Orthorhombic Ga2Al2PSb2As from first principles

This crystal was built from Ga2Al2PAs3 (Pmm2; itself made from AlAs by substitution) by replacing 66.7% of the As by Sb in an ordered pattern.

Structure relaxed by r2SCAN in the program VASP. Relaxed separately: the hybrid HSE06 (VASP) and PBEsol (VASP).

Computing times, on virtual CPUs of a shared Intel Xeon server
Method | k-points | One run
r2SCAN (VASP) | 7×3×5 | 2.7 min on 1 CPU
PBEsol (VASP) | 7×3×5 | 78 s on 1 CPU
HSEsol (VASP) | 4×2×3 | 3.4 min on 8 CPUs
HSE06 (VASP) | 4×2×3 | 2.7 min on 12 CPUs
One run is the wall time to compute the 8-atom cell from scratch, at fixed geometry with those k-points, plus any analysis of its bands, orbitals and charges, which differs between methods. Semilocal runs correct the energies, forces and stresses of HSEsol (VASP) and HSE06 (VASP) for a coarse k-mesh, and a single run's time leaves them out.

Spin-orbit coupling is left out of the properties listed below, though the crystal holds Sb. The formation energy's elemental references include orthorhombic P. The HSE06 k-mesh is coarse, which can put its gap about 0.05 eV off.

The crystal is orthorhombic (Pmm2). Its primitive cell in JSON:
{"lattice_angstrom": [[4.1464, 0.0, 0.0], [0.0, 8.2918, 0.0], [0.0, 0.0, 5.8642]], "species": ["Al", "Al", "P", "Ga", "Ga", "Sb", "Sb", "As"], "fractional": [[0.0, 0.2428, 0.976], [0.0, 0.7572, 0.976], [0.0, 0.0, 0.751], [0.5, 0.5, 0.514], [0.5, 0.0, 0.529], [0.5, 0.2465, 0.2511], [0.5, 0.7535, 0.2511], [0.0, 0.5, 0.7518]]}

Property | r2SCAN | HSE06 | PBEsol
Band gap (eV) | 0.48 | 0.88 | 0.14
Formation energy (eV/atom) | −0.353 | −0.367 | −0.217
Volume per atom (Å³) | 25.20 | 25.17 | 25.04
Bulk modulus (GPa) | 66 | n/a | 63

In r2SCAN the gap is indirect. GAM in the program VASP disagrees on the formation energy, giving 0.052 eV/atom.

At 0 K, PBEsol finds no imaginary vibration at the zone centre. Its r2SCAN energy of mixing from Ga2Al2PAs3 and Ga2Al2PSb3 in the Pmm2 structure is +30 meV/atom.